Relaxed structures from a DFT study of Si on O's site in ZrO2 (Pca21)

They can include metastable forms and reference structures, such as a clean host or a free molecule. Learned potentials proposed many of the starting structures, and made any amorphous part.

A periodic cell (O63SiZr32, charge +4), relaxed in r2SCAN:
96
Lattice="10.5722 0 0 5.2861 -10.1442 0 5.2861 0 -10.1948" pbc="T T T"
O 6.705 -0.058 -8.975
O 14.641 -9.978 -8.934
O 20.029 -9.773 -8.937
O 11.963 -5.304 -8.91
O 17.265 -5.332 -8.922
O 9.296 -4.91 -8.931
O 14.603 -4.856 -8.933
O 11.932 -0.244 -8.939
O 16.449 -7.928 -8.406
O 13.793 -7.251 -8.362
O 11.258 -2.952 -8.362
O 5.991 -2.926 -8.427
O 8.604 -2.188 -8.375
O 13.929 -2.074 -8.346
O 8.741 -7.42 -8.199
Si 9.95 -8.566 -7.82
Zr 7.736 -3.914 -7.687
Zr 13.073 -3.843 -7.671
Zr 10.368 -1.256 -7.662
Zr 13.138 -9.013 -7.61
Zr 17.913 -8.981 -7.602
Zr 15.632 -6.194 -7.639
Zr 10.452 -5.967 -7.562
Zr 5.211 -1.313 -7.638
O 9.311 -9.58 -6.592
O 14.439 -9.97 -6.365
O 6.504 -5.256 -6.387
O 9.169 -4.824 -6.384
O 14.446 -4.836 -6.371
O 6.52 -0.175 -6.385
O 11.753 -0.199 -6.353
O 11.841 -5.173 -6.343
O 7.166 -2.86 -5.896
O 7.147 -7.95 -5.791
O 12.53 -7.932 -5.834
O 15.136 -7.251 -5.832
O 9.934 -7.184 -5.843
O 12.508 -2.854 -5.837
O 9.856 -2.185 -5.807
O 4.572 -2.092 -5.841
Zr 8.094 -6.254 -5.116
Zr 13.4 -6.239 -5.08
Zr 5.453 -3.887 -5.099
Zr 8.075 -1.214 -5.102
Zr 10.828 -8.907 -5.021
Zr 15.955 -8.945 -5.019
Zr 10.739 -3.847 -5.046
Zr 13.348 -1.235 -5.047
O 9.361 -9.979 -3.916
O 11.99 -0.187 -3.851
O 14.616 -9.988 -3.811
O 6.698 -5.282 -3.841
O 11.995 -5.27 -3.815
O 9.334 -4.893 -3.839
O 14.647 -4.886 -3.816
O 6.724 -0.177 -3.825
O 8.659 -7.288 -3.347
O 13.947 -7.277 -3.271
O 6.01 -2.889 -3.301
O 11.309 -2.906 -3.262
O 3.346 -2.2 -3.299
O 8.643 -2.231 -3.297
O 5.97 -8.022 -3.167
O 11.309 -7.963 -3.226
Zr 7.819 -8.982 -2.62
Zr 10.404 -6.246 -2.568
Zr 7.768 -3.92 -2.57
Zr 5.146 -1.195 -2.589
Zr 10.392 -1.239 -2.588
Zr 13.074 -8.971 -2.534
Zr 5.134 -6.26 -2.545
Zr 13.078 -3.922 -2.546
O 1.296 -0.294 -1.366
O 9.173 -9.971 -1.324
O 14.471 -9.997 -1.29
O 6.523 -5.272 -1.275
O 11.829 -5.313 -1.285
O 3.879 -4.924 -1.276
O 9.172 -4.89 -1.296
O 6.525 -0.22 -1.296
O 9.847 -7.272 -0.753
O 4.575 -2.207 -0.753
O 7.237 -7.987 -0.734
O 12.527 -8.01 -0.66
O 4.588 -7.283 -0.665
O 1.952 -2.936 -0.706
O 7.221 -2.9 -0.712
O 9.863 -2.198 -0.717
Zr 5.53 -9.05 -0.29
Zr 10.692 -8.996 -0.079
Zr 10.744 -3.927 -0.064
Zr 8.096 -6.263 -0.028
Zr 13.361 -6.273 -0.046
Zr 5.437 -3.904 -0.038
Zr 2.819 -1.206 -0.032
Zr 8.074 -1.229 -0.038

A periodic cell (O127SiZr64, charge +4), relaxed in r2SCAN:
192
Lattice="0 10.1442 10.1948 0 10.1442 -10.1948 -10.5722 10.1442 0" pbc="T T T"
O -1.125 10.537 -8.93
O -3.871 14.984 -8.909
O -6.523 15.438 -8.909
O -7.257 18.139 -8.336
O -1.822 12.877 -8.182
Si -0.615 11.738 -7.82
Zr -8.086 16.395 -7.652
Zr -0.097 8.839 -7.608
Zr -3.209 11.308 -7.581
Zr -5.5 14.104 -7.626
O -1.239 10.736 -6.588
O -4.064 15.04 -6.36
O -6.72 15.425 -6.36
O -9.333 20.114 -6.362
O -8.7 17.445 -5.858
O -0.745 8.068 -5.812
O -3.425 12.351 -5.792
O -6.015 13.046 -5.814
O -0.647 13.123 -5.807
O -3.371 17.426 -5.837
O -6.009 18.094 -5.809
O -8.621 22.505 -5.831
Zr -7.785 14.041 -5.096
Zr -2.483 14.05 -5.085
Zr -10.42 16.404 -5.09
Zr -5.128 16.406 -5.083
Zr -7.762 19.086 -5.078
Zr -2.551 8.885 -4.984
Zr -5.197 11.367 -5.019
Zr -10.328 21.531 -5.001
O -1.224 10.311 -3.912
O -1.229 5.276 -3.809
O -3.882 9.976 -3.788
O -6.522 10.321 -3.792
O -9.18 15.036 -3.816
O -3.865 15.017 -3.813
O -6.523 15.41 -3.81
O -1.235 15.411 -3.822
O -9.129 20.135 -3.806
O -3.864 20.099 -3.819
O -6.496 20.471 -3.81
O -9.141 25.186 -3.797
O -1.953 7.952 -3.26
O -7.228 13.025 -3.281
O -1.922 13.011 -3.313
O -9.87 17.427 -3.287
O -4.576 17.395 -3.266
O -7.229 18.096 -3.264
O -1.936 18.087 -3.285
O -7.208 23.172 -3.281
O -4.605 12.337 -3.228
O -9.84 22.497 -3.232
Zr -0.151 8.982 -2.559
Zr -8.061 11.312 -2.587
Zr -2.81 16.39 -2.56
Zr -5.443 19.094 -2.555
Zr -0.168 3.893 -2.548
Zr -2.819 6.23 -2.548
Zr -5.453 8.947 -2.525
Zr -2.813 11.345 -2.539
Zr -5.464 14.054 -2.533
Zr -0.168 14.06 -2.544
Zr -8.104 16.401 -2.542
Zr -8.058 21.483 -2.525
O -1.428 5.244 -1.267
O -4.065 9.953 -1.257
O -6.707 10.339 -1.251
O -1.42 10.335 -1.31
O -9.362 15.026 -1.255
O -4.075 15.049 -1.267
O -6.719 15.415 -1.264
O -1.422 15.413 -1.275
O -9.35 20.102 -1.273
O -4.056 20.094 -1.279
O -6.7 20.468 -1.269
O -9.346 25.161 -1.266
O -0.71 2.879 -0.655
O -3.361 7.246 -0.719
O -6.003 7.948 -0.71
O -0.716 7.953 -0.742
O -8.647 12.319 -0.714
O -3.358 12.342 -0.72
O -6.018 13.043 -0.701
O -0.717 13.038 -0.729
O -8.657 17.398 -0.704
O -3.353 17.416 -0.714
O -6.001 18.103 -0.712
O -0.715 18.124 -0.702
O -8.625 22.466 -0.697
O -3.343 22.455 -0.673
O -6.006 23.159 -0.735
O -8.626 27.534 -0.691
Zr -10.351 11.257 -0.277
Zr -5.167 21.447 -0.055
Zr -2.504 3.901 -0.045
Zr -5.122 6.243 -0.016
Zr -7.752 8.954 0.013
Zr -2.486 8.971 -0.014
Zr -5.127 11.331 -0.002
Zr -7.772 14.04 -0.008
Zr -2.489 14.04 0.006
Zr -10.426 16.42 -0.01
Zr -5.148 16.397 0.004
Zr -7.787 19.115 -0.011
Zr -2.504 19.066 -0.023
Zr -10.418 21.483 -0.002
Zr -7.777 24.171 0.013
Zr -10.41 26.528 -0.037
O -9.162 10.11 1.237
O -1.288 5.243 1.278
O -3.862 9.957 1.283
O -6.485 10.326 1.303
O -1.232 10.338 1.258
O -9.191 14.982 1.314
O -3.877 15.038 1.278
O -6.534 15.393 1.282
O -1.234 15.45 1.282
O -9.167 20.09 1.278
O -3.934 20.069 1.272
O -6.534 20.492 1.28
O -9.166 25.183 1.28
O -4.605 7.246 1.815
O -1.942 7.961 1.821
O -4.612 12.34 1.832
O -7.348 13.014 1.838
O -1.947 13.055 1.836
O -4.578 17.404 1.834
O -7.243 18.102 1.822
O -9.879 22.486 1.831
O -4.646 22.525 1.794
O -9.854 27.553 1.792
O -9.897 17.358 1.854
O -1.93 18.218 1.861
O -7.241 23.206 1.853
Zr -2.854 6.295 2.532
Zr -0.168 8.976 2.54
Zr -2.814 11.342 2.541
Zr -0.169 14.049 2.549
Zr -2.816 16.405 2.533
Zr -5.515 19.066 2.546
Zr -5.431 8.956 2.556
Zr -8.006 11.275 2.608
Zr -5.46 14.032 2.554
Zr -8.084 16.416 2.561
Zr -8.112 21.483 2.55
Zr -0.146 4.196 2.654
O -1.413 5.341 3.833
O -4.072 9.973 3.83
O -6.692 10.326 3.847
O -1.429 10.352 3.809
O -4.067 15.037 3.807
O -6.711 15.407 3.836
O -1.424 15.452 3.835
O -9.367 20.124 3.812
O -6.72 20.49 3.841
O -9.358 25.198 3.833
O -9.33 15.113 3.884
O -4.089 20.087 3.873
O -0.701 8.002 4.405
O -3.349 12.341 4.389
O -5.998 13.028 4.366
O -0.706 13.062 4.397
O -8.642 17.442 4.373
O -3.349 17.395 4.383
O -6.004 18.091 4.362
O -8.653 22.486 4.402
Zr -2.496 8.983 5.076
Zr -5.114 11.338 5.111
Zr -2.481 14.044 5.093
Zr -7.751 14.053 5.121
Zr -5.135 16.392 5.093
Zr -7.778 19.118 5.093
Zr -10.425 21.479 5.088
Zr -10.403 16.48 5.161
O -9.164 20.107 6.343
O -1.244 10.344 6.362
O -3.876 15.027 6.372
O -6.499 15.407 6.384
O -4.574 12.322 6.946
O -4.563 17.418 6.911
O -7.22 18.098 6.927
O -1.944 13.049 6.955
O -9.856 17.399 6.962
O -9.893 22.436 7.01
Zr -0.194 8.944 7.59
Zr -2.815 11.334 7.631
Zr -5.453 14.025 7.641
Zr -8.064 16.401 7.669
O -9.3 20.02 8.842
O -1.407 10.316 8.902
O -4.042 14.999 8.924
O -6.689 15.394 8.933

A periodic cell (O63SiZr32, charge +3, atomic moments summing to 0.7 μB), relaxed in r2SCAN:
96
Lattice="10.5722 0 0 5.2861 -10.1442 0 5.2861 0 -10.1948" pbc="T T T"
O 9.194 -4.756 -8.982
O 6.644 -0.189 -8.98
O 14.66 -9.998 -8.95
O 19.917 -9.928 -8.922
O 11.994 -5.444 -8.853
O 17.234 -5.286 -8.919
O 14.609 -4.95 -8.925
O 11.98 -0.235 -8.934
O 8.524 -7.34 -8.49
O 16.461 -7.997 -8.367
O 5.95 -2.889 -8.378
O 13.91 -2.185 -8.394
O 11.26 -2.999 -8.348
O 8.58 -2.099 -8.31
O 13.718 -7.225 -8.212
Zr 13.146 -9.304 -7.688
Zr 13.103 -3.874 -7.663
Zr 7.686 -3.83 -7.664
Zr 5.083 -1.178 -7.663
Zr 18.275 -9.022 -7.65
Zr 9.927 -6.183 -7.65
Zr 15.745 -6.249 -7.609
Zr 10.448 -1.264 -7.641
Si 12.199 -6.881 -7.528
O 9.136 -9.967 -6.386
O 11.957 -5.454 -6.442
O 6.514 -5.258 -6.358
O 14.481 -4.874 -6.355
O 6.53 -0.187 -6.402
O 11.8 -0.227 -6.375
O 14.485 -10.019 -6.336
O 9.109 -4.818 -6.314
O 12.545 -7.847 -6.073
O 12.512 -2.942 -5.854
O 7.198 -7.955 -5.847
O 9.774 -7.276 -5.838
O 15.175 -7.262 -5.777
O 7.197 -2.871 -5.815
O 4.566 -2.183 -5.838
O 9.891 -2.224 -5.794
Zr 10.698 -8.969 -5.138
Zr 16.039 -8.976 -5.086
Zr 5.455 -3.864 -5.092
Zr 10.755 -3.917 -5.095
Zr 8.115 -1.236 -5.059
Zr 13.37 -1.209 -5.109
Zr 8.04 -6.275 -5.019
Zr 13.499 -6.224 -4.982
O 6.698 -0.175 -3.865
O 14.64 -9.96 -3.813
O 9.36 -9.942 -3.849
O 6.708 -5.248 -3.784
O 12.025 -5.241 -3.831
O 9.377 -4.91 -3.813
O 14.67 -4.885 -3.8
O 12.009 -0.189 -3.834
O 11.331 -7.913 -3.418
O 6.019 -7.964 -3.254
O 6.008 -2.873 -3.267
O 11.287 -2.885 -3.316
O 3.358 -2.185 -3.285
O 8.64 -2.188 -3.259
O 8.636 -7.26 -3.221
O 13.959 -7.274 -3.236
Zr 13.044 -8.99 -2.58
Zr 10.433 -6.271 -2.574
Zr 5.133 -1.182 -2.58
Zr 10.426 -1.198 -2.575
Zr 7.775 -8.986 -2.55
Zr 5.151 -6.272 -2.514
Zr 7.774 -3.874 -2.544
Zr 13.061 -3.866 -2.548
O 9.163 -9.978 -1.285
O 14.452 -9.944 -1.286
O 11.778 -5.255 -1.292
O 3.867 -4.902 -1.301
O 9.166 -4.875 -1.291
O 1.232 -0.211 -1.306
O 6.526 -0.209 -1.303
O 6.533 -5.272 -1.244
O 12.454 -7.947 -0.806
O 7.2 -7.986 -0.668
O 9.839 -7.281 -0.716
O 4.582 -7.241 -0.666
O 1.921 -2.906 -0.724
O 7.215 -2.907 -0.696
O 4.569 -2.221 -0.729
O 9.864 -2.188 -0.737
Zr 5.413 -9.006 -0.086
Zr 8.106 -6.25 -0.109
Zr 13.307 -6.239 -0.09
Zr 2.806 -1.222 -0.052
Zr 10.745 -8.985 -0.032
Zr 5.429 -3.896 -0.016
Zr 10.703 -3.904 -0.011
Zr 8.099 -1.19 -0.04

A periodic cell (O63SiZr32, charge +4), relaxed in HSE06:
96
Lattice="10.5722 0 0 5.2861 -10.1442 0 5.2861 0 -10.1948" pbc="T T T"
O 9.207 -4.782 -8.965
O 6.664 -0.077 -8.957
O 14.672 -9.997 -8.92
O 19.933 -9.932 -8.928
O 17.248 -5.255 -8.912
O 14.627 -4.963 -8.925
O 11.992 -0.22 -8.927
O 12.039 -5.469 -8.816
O 8.557 -7.334 -8.471
O 16.486 -7.966 -8.385
O 11.276 -2.993 -8.369
O 5.972 -2.842 -8.412
O 13.925 -2.187 -8.411
O 13.703 -7.268 -8.251
O 8.593 -2.109 -8.336
Zr 7.673 -3.805 -7.657
Zr 5.085 -1.166 -7.652
Zr 13.197 -9.295 -7.627
Zr 18.267 -9.027 -7.629
Zr 9.899 -6.18 -7.64
Zr 15.752 -6.24 -7.587
Zr 13.12 -3.84 -7.648
Zr 10.453 -1.278 -7.631
Si 12.264 -6.788 -7.523
O 11.881 -5.471 -6.451
O 9.117 -9.991 -6.383
O 14.433 -4.917 -6.353
O 11.783 -0.215 -6.367
O 6.516 -0.145 -6.395
O 14.472 -10.068 -6.328
O 6.478 -5.231 -6.347
O 9.069 -4.865 -6.326
O 12.582 -7.819 -6.11
O 7.191 -7.945 -5.854
O 9.76 -7.302 -5.853
O 12.497 -2.944 -5.869
O 4.542 -2.214 -5.877
O 15.171 -7.293 -5.8
O 7.175 -2.852 -5.836
O 9.868 -2.259 -5.82
Zr 10.684 -8.964 -5.117
Zr 16.049 -8.968 -5.061
Zr 5.442 -3.86 -5.075
Zr 10.745 -3.902 -5.071
Zr 13.369 -1.216 -5.098
Zr 8.035 -6.287 -5.001
Zr 8.104 -1.254 -5.033
Zr 13.5 -6.247 -4.947
O 6.707 -0.166 -3.854
O 9.371 -9.959 -3.844
O 14.653 -9.984 -3.813
O 6.725 -5.238 -3.77
O 12.045 -5.22 -3.835
O 9.395 -4.93 -3.82
O 14.692 -4.912 -3.793
O 12.028 -0.177 -3.824
O 11.36 -7.887 -3.451
O 6.036 -7.947 -3.263
O 6.02 -2.854 -3.286
O 11.299 -2.87 -3.331
O 3.378 -2.206 -3.311
O 8.656 -2.215 -3.275
O 8.66 -7.282 -3.24
O 13.988 -7.295 -3.242
Zr 13.036 -8.986 -2.574
Zr 10.439 -6.271 -2.571
Zr 5.129 -1.181 -2.571
Zr 10.425 -1.209 -2.57
Zr 7.774 -8.979 -2.532
Zr 5.16 -6.274 -2.492
Zr 7.766 -3.873 -2.529
Zr 13.062 -3.861 -2.542
O 9.145 -9.99 -1.273
O 14.439 -9.955 -1.292
O 11.771 -5.243 -1.288
O 3.852 -4.909 -1.293
O 9.16 -4.886 -1.3
O 1.212 -0.203 -1.301
O 6.513 -0.189 -1.298
O 6.519 -5.25 -1.22
O 12.442 -7.931 -0.817
O 9.842 -2.199 -0.755
O 7.164 -7.961 -0.68
O 4.562 -7.256 -0.668
O 9.823 -7.296 -0.737
O 1.909 -2.878 -0.745
O 7.19 -2.885 -0.712
O 4.544 -2.224 -0.742
Zr 5.379 -9.027 -0.126
Zr 8.116 -6.248 -0.121
Zr 13.296 -6.232 -0.084
Zr 10.747 -8.978 -0.017
Zr 5.414 -3.867 -0.018
Zr 10.704 -3.895 -0.007
Zr 2.793 -1.206 -0.032
Zr 8.093 -1.195 -0.033

A periodic cell (O63SiZr32, charge +3, net moment 1 μB), relaxed in HSE06:
96
Lattice="10.5722 0 0 5.2861 -10.1442 0 5.2861 0 -10.1948" pbc="T T T"
O 14.663 -9.984 -8.931
O 20.103 -9.839 -8.925
O 11.988 -5.273 -8.883
O 17.3 -5.312 -8.926
O 9.33 -4.963 -8.925
O 14.63 -4.867 -8.92
O 11.977 -0.203 -8.926
O 6.737 -0.08 -8.949
O 16.498 -7.9 -8.393
O 13.816 -7.267 -8.365
O 6.021 -2.931 -8.424
O 11.286 -2.907 -8.377
O 8.641 -2.219 -8.4
O 13.956 -2.109 -8.362
O 8.847 -7.49 -8.126
Si 10.074 -8.648 -7.856
Zr 7.763 -3.918 -7.672
Zr 10.373 -1.238 -7.652
Zr 13.111 -9.011 -7.594
Zr 17.97 -8.956 -7.564
Zr 15.642 -6.194 -7.621
Zr 13.074 -3.837 -7.649
Zr 5.236 -1.331 -7.632
Zr 10.467 -6.026 -7.53
O 9.267 -9.661 -6.569
O 14.439 -9.968 -6.365
O 6.509 -5.248 -6.386
O 9.182 -4.84 -6.392
O 14.447 -4.842 -6.364
O 6.57 -0.252 -6.35
O 11.84 -5.164 -6.333
O 11.75 -0.174 -6.35
O 7.198 -2.878 -5.883
O 4.579 -2.121 -5.851
O 7.158 -7.934 -5.769
O 12.565 -7.928 -5.816
O 15.15 -7.241 -5.829
O 12.515 -2.825 -5.835
O 9.859 -2.192 -5.822
O 9.938 -7.11 -5.685
Zr 10.841 -8.889 -5.093
Zr 8.116 -6.248 -5.079
Zr 13.413 -6.229 -5.062
Zr 5.477 -3.877 -5.09
Zr 8.09 -1.21 -5.086
Zr 13.377 -1.189 -5.072
Zr 15.963 -8.929 -5.01
Zr 10.754 -3.839 -5.041
O 9.377 -9.956 -3.913
O 12.011 -0.167 -3.855
O 14.637 -9.986 -3.804
O 6.717 -5.245 -3.824
O 12.022 -5.228 -3.807
O 9.351 -4.869 -3.822
O 14.667 -4.879 -3.817
O 6.74 -0.15 -3.818
O 8.64 -7.255 -3.284
O 13.959 -7.27 -3.286
O 6.029 -2.851 -3.313
O 11.313 -2.872 -3.27
O 3.365 -2.178 -3.321
O 8.66 -2.221 -3.28
O 5.982 -7.989 -3.194
O 11.321 -7.933 -3.246
Zr 7.819 -8.975 -2.613
Zr 10.404 -6.254 -2.568
Zr 7.776 -3.899 -2.552
Zr 5.152 -1.165 -2.59
Zr 10.403 -1.215 -2.559
Zr 13.063 -8.952 -2.534
Zr 5.136 -6.241 -2.547
Zr 13.082 -3.871 -2.55
O 9.177 -9.957 -1.317
O 14.448 -9.997 -1.278
O 11.824 -5.286 -1.288
O 6.506 -5.239 -1.256
O 3.869 -4.888 -1.282
O 9.163 -4.89 -1.279
O 1.303 -0.264 -1.348
O 6.518 -0.189 -1.284
O 7.239 -7.945 -0.763
O 4.575 -2.205 -0.77
O 12.519 -7.968 -0.677
O 4.548 -7.256 -0.748
O 9.858 -7.264 -0.735
O 1.941 -2.905 -0.723
O 7.215 -2.871 -0.718
O 9.862 -2.207 -0.722
Zr 5.519 -8.973 -0.292
Zr 10.711 -8.976 -0.054
Zr 13.359 -6.229 -0.081
Zr 10.748 -3.92 -0.054
Zr 8.1 -6.259 -0.004
Zr 5.441 -3.883 -0.01
Zr 2.832 -1.187 -0.028
Zr 8.084 -1.225 -0.022

A periodic cell (O63SiZr32, charge +2), relaxed in HSE06:
96
Lattice="10.5722 0 0 5.2861 -10.1442 0 5.2861 0 -10.1948" pbc="T T T"
Zr 13.384 -6.262 -10.193
O 6.69 -0.023 -8.957
O 14.673 -9.978 -8.918
O 20.041 -9.796 -8.886
O 11.994 -5.255 -8.875
O 17.296 -5.281 -8.921
O 9.311 -4.906 -8.929
O 14.641 -4.884 -8.915
O 12.011 -0.202 -8.922
O 16.6 -7.913 -8.378
O 13.856 -7.291 -8.374
O 5.995 -2.865 -8.391
O 11.271 -2.913 -8.366
O 8.619 -2.175 -8.364
O 13.941 -2.124 -8.405
Si 10.327 -8.515 -8.119
O 8.921 -7.45 -8.146
Zr 7.717 -3.862 -7.661
Zr 13.11 -9.015 -7.579
Zr 15.666 -6.234 -7.632
Zr 13.094 -3.831 -7.639
Zr 5.16 -1.212 -7.59
Zr 10.39 -1.22 -7.644
Zr 18.135 -9.018 -7.543
Zr 10.428 -5.938 -7.527
O 9.078 -10.003 -6.365
O 14.434 -9.973 -6.361
O 6.507 -5.264 -6.385
O 14.433 -4.89 -6.371
O 9.17 -4.8 -6.382
O 11.715 -0.158 -6.365
O 11.83 -5.165 -6.317
O 6.595 -0.323 -6.323
O 12.507 -2.829 -5.853
O 4.585 -2.22 -5.853
O 7.194 -7.95 -5.764
O 12.545 -7.95 -5.835
O 15.15 -7.265 -5.835
O 7.229 -2.926 -5.82
O 9.87 -2.179 -5.805
O 9.913 -7.107 -5.71
Zr 10.76 -8.932 -5.213
Zr 8.116 -6.249 -5.081
Zr 13.395 -6.248 -5.07
Zr 5.469 -3.897 -5.09
Zr 8.089 -1.218 -5.075
Zr 13.386 -1.193 -5.07
Zr 15.979 -8.946 -5.038
Zr 10.758 -3.826 -5.028
O 9.39 -9.951 -3.854
O 12.008 -0.169 -3.863
O 14.631 -9.986 -3.821
O 6.717 -5.271 -3.814
O 12.026 -5.225 -3.802
O 9.36 -4.875 -3.816
O 14.657 -4.891 -3.821
O 6.716 -0.163 -3.824
O 11.307 -7.924 -3.307
O 8.64 -7.25 -3.279
O 13.956 -7.276 -3.307
O 6.021 -2.873 -3.287
O 11.325 -2.865 -3.267
O 3.385 -2.186 -3.283
O 8.659 -2.227 -3.265
O 5.974 -8.01 -3.176
Zr 7.845 -8.984 -2.622
Zr 13.022 -8.947 -2.578
Zr 10.415 -6.269 -2.568
Zr 5.13 -6.242 -2.557
Zr 7.77 -3.913 -2.553
Zr 5.151 -1.164 -2.576
Zr 10.401 -1.211 -2.582
Zr 13.082 -3.867 -2.54
O 1.319 -0.286 -1.365
O 14.432 -9.997 -1.31
O 9.178 -9.949 -1.285
O 11.811 -5.264 -1.277
O 6.501 -5.24 -1.254
O 3.865 -4.88 -1.282
O 9.15 -4.889 -1.266
O 6.512 -0.17 -1.278
O 7.243 -7.938 -0.797
O 4.52 -7.237 -0.779
O 12.514 -7.942 -0.717
O 9.868 -7.261 -0.724
O 1.949 -2.902 -0.696
O 7.209 -2.865 -0.729
O 4.574 -2.19 -0.731
O 9.869 -2.19 -0.731
Zr 5.51 -8.949 -0.379
Zr 13.35 -6.216 -0.074
Zr 10.738 -8.961 -0.017
Zr 5.447 -3.874 -0.013
Zr 10.742 -3.89 -0.021
Zr 2.827 -1.173 -0.013
Zr 8.082 -1.219 -0.043

A periodic cell (O63SiZr32, charge +1, net moment 1 μB), relaxed in HSE06:
96
Lattice="10.5722 0 0 5.2861 -10.1442 0 5.2861 0 -10.1948" pbc="T T T"
Zr 13.377 -6.272 -10.185
O 6.715 -0.153 -8.979
O 14.665 -9.984 -8.927
O 20.009 -9.761 -8.877
O 17.296 -5.29 -8.912
O 12.02 -5.216 -8.886
O 9.304 -4.872 -8.946
O 14.648 -4.894 -8.908
O 12.007 -0.199 -8.931
O 16.581 -7.929 -8.374
O 13.841 -7.299 -8.369
O 5.988 -2.874 -8.372
O 11.286 -2.889 -8.375
O 8.632 -2.189 -8.362
O 13.947 -2.115 -8.408
O 8.847 -7.401 -8.219
Si 10.356 -8.386 -8.101
Zr 7.717 -3.868 -7.651
Zr 13.058 -9.036 -7.606
Zr 18.169 -9.012 -7.573
Zr 15.666 -6.245 -7.629
Zr 13.101 -3.82 -7.634
Zr 5.164 -1.162 -7.615
Zr 10.388 -1.212 -7.646
Zr 10.45 -5.907 -7.534
O 9.079 -10.013 -6.355
O 14.421 -9.973 -6.374
O 6.489 -5.264 -6.379
O 14.43 -4.893 -6.37
O 11.723 -0.156 -6.378
O 11.851 -5.156 -6.295
O 9.129 -4.803 -6.34
O 6.593 -0.339 -6.319
O 12.499 -2.822 -5.854
O 4.581 -2.222 -5.859
O 7.197 -7.952 -5.787
O 12.539 -7.965 -5.832
O 15.148 -7.263 -5.828
O 7.228 -2.925 -5.805
O 9.873 -2.176 -5.801
O 9.893 -7.115 -5.668
Zr 10.75 -8.927 -5.216
Zr 15.986 -8.953 -5.062
Zr 8.109 -6.253 -5.081
Zr 13.389 -6.255 -5.079
Zr 5.463 -3.889 -5.096
Zr 8.091 -1.215 -5.078
Zr 13.39 -1.197 -5.074
Zr 10.749 -3.836 -5.029
O 12.003 -0.174 -3.87
O 9.384 -9.951 -3.85
O 14.635 -9.983 -3.825
O 6.714 -5.268 -3.809
O 12.021 -5.236 -3.792
O 9.361 -4.873 -3.796
O 14.653 -4.896 -3.822
O 6.717 -0.165 -3.822
O 11.301 -7.931 -3.291
O 13.949 -7.28 -3.305
O 8.629 -7.247 -3.251
O 6.019 -2.873 -3.284
O 11.323 -2.871 -3.265
O 3.381 -2.195 -3.28
O 8.658 -2.227 -3.263
O 5.983 -8 -3.214
Zr 7.833 -8.986 -2.619
Zr 13.022 -8.948 -2.575
Zr 5.128 -6.253 -2.562
Zr 10.411 -6.27 -2.558
Zr 7.769 -3.916 -2.551
Zr 5.149 -1.165 -2.579
Zr 10.401 -1.214 -2.585
Zr 13.079 -3.884 -2.534
O 1.315 -0.288 -1.374
O 9.176 -9.955 -1.289
O 14.427 -10.009 -1.308
O 11.805 -5.271 -1.265
O 6.496 -5.249 -1.252
O 3.863 -4.902 -1.283
O 9.143 -4.894 -1.252
O 6.508 -0.175 -1.281
O 7.235 -7.954 -0.788
O 4.529 -7.264 -0.79
O 12.512 -7.949 -0.712
O 9.864 -7.264 -0.712
O 1.953 -2.915 -0.697
O 7.218 -2.866 -0.735
O 4.586 -2.201 -0.744
O 9.877 -2.193 -0.727
Zr 5.504 -8.978 -0.338
Zr 10.734 -8.966 -0.016
Zr 13.37 -6.236 -0.044
Zr 5.45 -3.875 -0.01
Zr 10.745 -3.895 -0.004
Zr 2.83 -1.188 -0.019
Zr 8.082 -1.218 -0.04
